Relaxed structures: HfZrAl6

The amount of Sc in HfZrAl6 was varied, by putting it in place of one Hf atom in cells of 72 and 40 atoms. In each cell the atoms and the lattice relaxed.

Sc substituting for Hf in HfZrAl6 (I4mm), 11.1% Sc, relaxed in PBEsol (VASP):
{"group": "I4mm", "cell": {"a": 11.944, "c": 17.105}, "sites": [["Al", "2a", 0, 0, 0.7083], ["Al", "2a", 0, 0, 0.9594], ["Al", "4b", 0, 0.5, 0.0839], ["Al", "4b", 0, 0.5, 0.3327], ["Al", "8c", 0.1665, 0.1665, 0.2085], ["Al", "8c", 0.1665, 0.1665, 0.4583], ["Al", "8d", 0, 0.1666, 0.3326], ["Al", "8d", 0, 0.1667, 0.8327], ["Al", "8d", 0, 0.1667, 0.5841], ["Al", "8d", 0, 0.1675, 0.0842], ["Al", "8d", 0, 0.3332, 0.7081], ["Al", "8d", 0, 0.3332, 0.9588], ["Al", "16e", 0.1666, 0.3331, 0.5841], ["Al", "16e", 0.1666, "1/3", 0.8326], ["Hf", "8c", 0.1665, 0.1665, 0.7141], ["Hf", "8d", 0, 0.3333, 0.2141], ["Sc", "2a", 0, 0, 0.2141], ["Zr", "2a", 0, 0, 0.452], ["Zr", "8c", 0.1667, 0.1667, 0.9522], ["Zr", "8d", 0, 0.3335, 0.4523]]}

Sc substituting for Hf in HfZrAl6 (I4mm), 20% Sc, relaxed in PBEsol (VASP):
{"group": "I4", "cell": {"a": 8.903, "c": 17.116}, "sites": [["Al", "2a", 0, 0, 0.2255], ["Al", "2a", 0, 0, 0.974], ["Al", "4b", 0, 0.5, 0.1008], ["Al", "4b", 0, 0.5, 0.3493], ["Al", "8c", 0.0995, 0.2002, 0.3494], ["Al", "8c", 0.0998, 0.7003, 0.7249], ["Al", "8c", 0.0999, 0.1997, 0.1007], ["Al", "8c", 0.1, 0.7003, 0.4746], ["Al", "8c", 0.1, 0.1998, 0.6007], ["Al", "8c", 0.1006, 0.201, 0.8493], ["Hf", "8c", 0.1004, 0.7002, 0.2191], ["Sc", "2a", 0, 0, 0.7191], ["Zr", "2a", 0, 0, 0.4816], ["Zr", "8c", 0.0996, 0.7001, 0.9813]]}
